Relaxed structures: Fe2Co

In Fe2Co, every Co atom was replaced by Ni, Pd or Pt. Each began in the structure of Fe2Co, and the atoms and the lattice relaxed within its symmetry.

Fe2Co (Cmmm), spin-polarized, relaxed in PBEsol (our DFT code):
{"group": "Cmmm", "cell": {"a": 3.964, "b": 11.911, "c": 2.799}, "sites": [["Co", "4j", 0, 0.167, 0.5], ["Fe", "2a", 0, 0, 0], ["Fe", "2c", 0, 0.5, 0.5], ["Fe", "4i", 0, 0.3334, 0]]}

Fe2Co (Cmmm), spin-polarized, relaxed in vdW-DF2 (VASP):
{"group": "Cmmm", "cell": {"a": 4.11, "b": 12.33, "c": 2.896}, "sites": [["Co", "4j", 0, 0.167, 0.5], ["Fe", "2a", 0, 0, 0], ["Fe", "2c", 0, 0.5, 0.5], ["Fe", "4i", 0, 0.3334, 0]]}

Fe2Co (Cmmm), spin-polarized, relaxed in r2SCAN (our DFT code):
{"group": "Cmmm", "cell": {"a": 4.018, "b": 12.072, "c": 2.825}, "sites": [["Co", "4j", 0, 0.1669, 0.5], ["Fe", "2a", 0, 0, 0], ["Fe", "2c", 0, 0.5, 0.5], ["Fe", "4i", 0, 0.3323, 0]]}

Fe2Co (Cmmm), spin-polarized, relaxed in HISS (our DFT code):
{"group": "Cmmm", "cell": {"a": 4.051, "b": 12.461, "c": 2.85}, "sites": [["Co", "4j", 0, 0.1673, 0.5], ["Fe", "2a", 0, 0, 0], ["Fe", "2c", 0, 0.5, 0.5], ["Fe", "4i", 0, 0.3293, 0]]}

Fe2Co (Cmmm), spin-polarized, relaxed in HSE06 (our DFT code):
{"group": "Cmmm", "cell": {"a": 4.073, "b": 12.363, "c": 2.833}, "sites": [["Co", "4j", 0, 0.1665, 0.5], ["Fe", "2a", 0, 0, 0], ["Fe", "2c", 0, 0.5, 0.5], ["Fe", "4i", 0, 0.3301, 0]]}

Fe2Ni (Cmmm), spin-polarized, relaxed in PBEsol (our DFT code):
{"group": "Cmmm", "cell": {"a": 3.41, "b": 10.737, "c": 3.561}, "sites": [["Fe", "2a", 0, 0, 0], ["Fe", "2c", 0, 0.5, 0.5], ["Fe", "4i", 0, 0.3305, 0], ["Ni", "4j", 0, 0.1686, 0.5]]}

Fe2Ni (Cmmm), spin-polarized, relaxed in vdW-DF2 (VASP):
{"group": "Cmmm", "cell": {"a": 3.554, "b": 11.182, "c": 3.696}, "sites": [["Fe", "2a", 0, 0, 0], ["Fe", "2c", 0, 0.5, 0.5], ["Fe", "4i", 0, 0.3303, 0], ["Ni", "4j", 0, 0.1682, 0.5]]}

Fe2Pd (Cmmm), spin-polarized, relaxed in vdW-DF2 (VASP):
{"group": "Cmmm", "cell": {"a": 3.773, "b": 11.73, "c": 3.871}, "sites": [["Fe", "2a", 0, 0, 0], ["Fe", "2c", 0, 0.5, 0.5], ["Fe", "4i", 0, 0.3363, 0], ["Pd", "4j", 0, 0.1631, 0.5]]}

Fe2Pd (Cmmm), spin-polarized, relaxed in LDA (VASP):
{"group": "Cmmm", "cell": {"a": 3.709, "b": 10.829, "c": 3.554}, "sites": [["Fe", "2a", 0, 0, 0], ["Fe", "2c", 0, 0.5, 0.5], ["Fe", "4i", 0, 0.3458, 0], ["Pd", "4j", 0, 0.1649, 0.5]]}

Fe2Pd (Cmmm), spin-polarized, relaxed in r2SCAN (our DFT code) (doubtful: it relaxed to a cell whose proportions differ from the given one's by over 8%):
{"group": "Cmmm", "cell": {"a": 3.479, "b": 11.781, "c": 3.885}, "sites": [["Fe", "2a", 0, 0, 0], ["Fe", "2c", 0, 0.5, 0.5], ["Fe", "4i", 0, 0.3314, 0], ["Pd", "4j", 0, 0.1613, 0.5]]}

Fe2Pd (Cmmm), spin-polarized, relaxed in HISS (our DFT code):
{"group": "Cmmm", "cell": {"a": 3.847, "b": 11.974, "c": 3.752}, "sites": [["Fe", "2a", 0, 0, 0], ["Fe", "2c", 0, 0.5, 0.5], ["Fe", "4i", 0, 0.3346, 0], ["Pd", "4j", 0, 0.163, 0.5]]}

Fe2Pd (Cmmm), spin-polarized, relaxed in HSE06 (our DFT code):
{"group": "Cmmm", "cell": {"a": 3.861, "b": 11.661, "c": 3.728}, "sites": [["Fe", "2a", 0, 0, 0], ["Fe", "2c", 0, 0.5, 0.5], ["Fe", "4i", 0, 0.3356, 0], ["Pd", "4j", 0, 0.1641, 0.5]]}

Fe2Pt (Cmmm), spin-polarized, relaxed in PBEsol (our DFT code):
{"group": "Cmmm", "cell": {"a": 3.671, "b": 11.262, "c": 3.705}, "sites": [["Fe", "2a", 0, 0, 0], ["Fe", "2c", 0, 0.5, 0.5], ["Fe", "4i", 0, 0.3336, 0], ["Pt", "4j", 0, 0.1625, 0.5]]}

Fe2Pt (Cmmm), spin-polarized, relaxed in vdW-DF2 (VASP):
{"group": "Cmmm", "cell": {"a": 3.782, "b": 11.837, "c": 3.876}, "sites": [["Fe", "2a", 0, 0, 0], ["Fe", "2c", 0, 0.5, 0.5], ["Fe", "4i", 0, 0.3324, 0], ["Pt", "4j", 0, 0.1609, 0.5]]}

Fe2Pt (Cmmm), spin-polarized, relaxed in r2SCAN (our DFT code):
{"group": "Cmmm", "cell": {"a": 3.592, "b": 11.767, "c": 3.815}, "sites": [["Fe", "2a", 0, 0, 0], ["Fe", "2c", 0, 0.5, 0.5], ["Fe", "4i", 0, 0.3301, 0], ["Pt", "4j", 0, 0.1611, 0.5]]}

Fe2Pt (Cmmm), spin-polarized, relaxed in HISS (our DFT code) (doubtful: it relaxed to a cell whose proportions differ from the given one's by over 8%):
{"group": "Cmmm", "cell": {"a": 3.627, "b": 12.249, "c": 3.89}, "sites": [["Fe", "2a", 0, 0, 0], ["Fe", "2c", 0, 0.5, 0.5], ["Fe", "4i", 0, 0.3307, 0], ["Pt", "4j", 0, 0.1606, 0.5]]}

Fe2Pt (Cmmm), spin-polarized, relaxed in HSE06 (our DFT code):
{"group": "Cmmm", "cell": {"a": 3.62, "b": 11.924, "c": 3.849}, "sites": [["Fe", "2a", 0, 0, 0], ["Fe", "2c", 0, 0.5, 0.5], ["Fe", "4i", 0, 0.3261, 0], ["Pt", "4j", 0, 0.16, 0.5]]}

Fe2Pt (Cmmm), held on the lattice of Fe2Co, spin-polarized, relaxed in PBEsol (our DFT code):
{"group": "Cmmm", "cell": {"a": 3.964, "b": 11.911, "c": 2.799}, "sites": [["Fe", "2a", 0, 0, 0], ["Fe", "2c", 0, 0.5, 0.5], ["Fe", "4i", 0, 0.3533, 0], ["Pt", "4j", 0, 0.1748, 0.5]]}

Fe2Pt (Cmmm), held on the lattice of Fe2Co, spin-polarized, relaxed in vdW-DF2 (VASP):
{"group": "Cmmm", "cell": {"a": 4.11, "b": 12.33, "c": 2.896}, "sites": [["Fe", "2a", 0, 0, 0], ["Fe", "2c", 0, 0.5, 0.5], ["Fe", "4i", 0, 0.354, 0], ["Pt", "4j", 0, 0.1743, 0.5]]}

Fe2Pt (Cmmm), held on the lattice of Fe2Co, spin-polarized, relaxed in r2SCAN (our DFT code) (doubtful):
{"group": "Cmmm", "cell": {"a": 4.018, "b": 12.072, "c": 2.825}, "sites": [["Fe", "2a", 0, 0, 0], ["Fe", "2c", 0, 0.5, 0.5], ["Fe", "4i", 0, 0.3491, 0], ["Pt", "4j", 0, 0.1726, 0.5]]}

Fe2Pt (Cmmm), held on the lattice of Fe2Co, spin-polarized, relaxed in HISS (our DFT code) (doubtful):
{"group": "Cmmm", "cell": {"a": 4.051, "b": 12.461, "c": 2.85}, "sites": [["Fe", "2a", 0, 0, 0], ["Fe", "2c", 0, 0.5, 0.5], ["Fe", "4i", 0, 0.3459, 0], ["Pt", "4j", 0, 0.1708, 0.5]]}

Fe2Pt (Cmmm), held on the lattice of Fe2Co, spin-polarized, relaxed in HSE06 (our DFT code) (doubtful):
{"group": "Cmmm", "cell": {"a": 4.072, "b": 12.362, "c": 2.833}, "sites": [["Fe", "2a", 0, 0, 0], ["Fe", "2c", 0, 0.5, 0.5], ["Fe", "4i", 0, 0.3464, 0], ["Pt", "4j", 0, 0.171, 0.5]]}
